Relaxed structures: ZrTi

In ZrTi, every Ti atom was replaced by Hf or Ta. Each began in the structure of ZrTi, and the atoms and the lattice relaxed within its symmetry.

HfZr (P-3m1), relaxed in PBEsol (GPAW):
{"group": "P-3m1", "cell": {"a": 3.174, "c": 10.112}, "sites": [["Hf", "2d", "1/3", "2/3", 0.877], ["Zr", "2d", "1/3", "2/3", 0.3728]]}

HfZr (P-3m1), held on the lattice of ZrTi, relaxed in PBEsol (GPAW):
{"group": "P-3m1", "cell": {"a": 3.035, "c": 9.783}, "sites": [["Hf", "2d", "1/3", "2/3", 0.8766], ["Zr", "2d", "1/3", "2/3", 0.3734]]}
